Computed properties of MgLu2SiO6 (I4/m)

This crystal was derived from MgLa2SiO6 (I4/m; itself made from LaAlO3 by substitution) by replacing La by Lu.

We optimised the atoms and lattice with plane-wave HSE06 in VASP, keeping the symmetry. For comparison we relaxed it with r2SCAN (VASP) and the machine-learned potential MACE-MPA-0.

Computing times, on virtual CPUs of a shared AMD EPYC server
Method | k-points | One run
HSE06 (VASP) | 3×3×3 | not given
r2SCAN (VASP) | 7×7×7 | not given
LAK (VASP) | 7×7×7 | not given
TASK (GPAW) | 7×7×7 | 7.8 min on 6 CPUs
DD-r2SCANH (VASP) | 4×4×4 | not given
HSE06+BSE (VASP) | 6×6×6 | not given
MACE-MPA-0 | n/a | under 1 s on 1 CPU
One run is the wall time to compute the 10-atom cell from scratch, at fixed geometry with those k-points, plus any analysis of its bands, orbitals and charges, which differs between methods. One run of DD-r2SCANH (VASP) leaves out the run for its permittivity. Semilocal runs correct the energies, forces and stresses of HSE06 (VASP) for a coarse k-mesh, and a single run's time leaves them out. The time of a method with +BSE in its name includes its semilocal bands and screening, but not the run whose gap it borrows.

A machine-learned potential finds that this structure, once disturbed, distorts and gains at least 118 meV per atom. The HSE06 k-mesh is coarse, which can put its gap about 0.05 eV off.

Property | HSE06 | r2SCAN | MACE-MPA-0
Band gap (eV) | 5.63 | 4.47 | n/a
Formation energy (eV/atom) | −3.213 | −3.376 | −3.235
Volume per atom (Å³) | 9.95 | 9.94 | 10.08
Harmonic-mean electron mass (m_e) | n/a | 0.711 | n/a

In HSE06 the conduction edge is mainly Lu d. Excitons were added by the Bethe-Salpeter equation (HSE06+BSE, in VASP), on PBEsol bands moved rigidly to the gap of HSE06. The equation's k-mesh and limited bands can put its refractive index 5% off, or 10% near the absorption edge. HSE06's gap is often 1 to 3 eV too narrow in a wide-gap crystal, and about 1 eV in a thin film, which puts the excitons too low by as much, and an index up to 15% too high. In HSE06+BSE, the mean refractive index at 589 nm is 2.09.

At 0 K, PBEsol in the program VASP finds it unstable, with imaginary vibration at the zone centre (down to 201i cm⁻¹).

The crystal is tetragonal (I4/m). Its primitive cell in JSON:
{"lattice_angstrom": [[-2.5944, 2.5944, 3.6966], [2.5944, -2.5944, 3.6966], [2.5944, 2.5944, -3.6966]], "species": ["O", "O", "O", "O", "O", "O", "Mg", "Si", "Lu", "Lu"], "fractional": [[0.8318, 0.2992, 0.131], [0.1682, 0.7008, 0.869], [0.2992, 0.1682, 0.4674], [0.7008, 0.8318, 0.5326], [0.7634, 0.7634, 0.0], [0.2366, 0.2366, 0.0], [0.5, 0.5, 0.0], [0.0, 0.0, 0.0], [0.75, 0.25, 0.5], [0.25, 0.75, 0.5]]}